Trigonal Cr4Mn2CAs from first principles

Cr4Mn2CAs was built from Cr4Zn2CN (P-3m1) by replacing N by As, then replacing Zn by Mn.

How was it computed?
We optimised the atoms and lattice with plane-wave PBEsol, keeping the symmetry. For comparison we relaxed it with the hybrid HSE06 and the machine-learned potential PET-OMat-S.

Computing times, on virtual CPUs of a shared AMD EPYC server
Method | k-points | One run
PBEsol | 15×15×3 | 45 s on 1 CPU
r2SCAN | 15×15×3 | 41 s on 1 CPU
HSE06 | 12×12×3 | 47 s on 6 CPUs
HISS | 12×12×3 | 46 s on 6 CPUs
PET-OMat-S | n/a | under 1 s on 1 CPU
PBEsol+DMFT (w2dynamics) | 16×16×4 | not given
One run is the wall time to compute the 8-atom cell from scratch, at fixed geometry with those k-points, plus any analysis of its bands, orbitals and charges, which differs between methods. DMFT's k-points and times are for primitive cells, which can have fewer atoms, and one run covers its bands and all the iterations of its loop.

A machine-learned potential finds that this structure, once disturbed, distorts and gains at least 11 meV per atom. PBEsol: This metal's phonons change too much with the k-mesh or smearing to give. The properties listed below are for a state with no moment on Cr or Mn. The formation energy's elemental references include diamond-cubic C and antiferromagnetic fcc Mn. HSE06 tends to make a metal's bands too wide and its moments too large, so a GGA is often nearer to measurement. The density of states is a broadened average over interpolated bands, and can be 20% or more from the value at the Fermi level itself.

Where are the atoms?
The crystal is trigonal (P-3m1). Its primitive cell in POSCAR format:
Cr4Mn2CAs
1.0
2.7277 0 0
-1.3639 2.3623 0
0 0 13.69
C As Cr Mn
1 1 4 2
Direct
0 0 0
0 0 0.5
0.3333 0.6667 0.0797
0.6667 0.3333 0.9203
0.3333 0.6667 0.3516
0.6667 0.3333 0.6484
0.3333 0.6667 0.7712
0.6667 0.3333 0.2288

What does the calculation predict?
Property | PBEsol | HSE06 | PET-OMat-S
Formation energy (eV/atom) | 0.136 | n/a | 0.145
Volume per atom (Å³) | 11.03 | 11.13 | 11.37
Bulk modulus (GPa) | 213 | n/a | n/a
Density of states at E_F (states/eV per atom) | 1.05 | 0.50 | n/a

It has no band gap in PBEsol, and the states at the Fermi level are mainly Cr d and Mn d. It has none in HSE06 or HISS either. r2SCAN in a DFT program disagrees on the formation energy, giving 0.441 eV/atom. Dynamical mean-field theory (PBEsol+DMFT in w2dynamics; U = 4.5 eV and J = 0.7 eV on Cr d; U = 6 eV and J = 0.76 eV on Mn d; a static U of 2 eV on As p) describes the paramagnet at 600 K. Such results depend on U and J, and some true Mott insulators stay metals. The paramagnet is a Fermi liquid. It has a mass enhancement of 1.5 and no large unscreened d moment.

What is known of its stability?
At 0 K, PET-OMat-S finds it unstable against strain. In PBEsol it is unstable against its elements.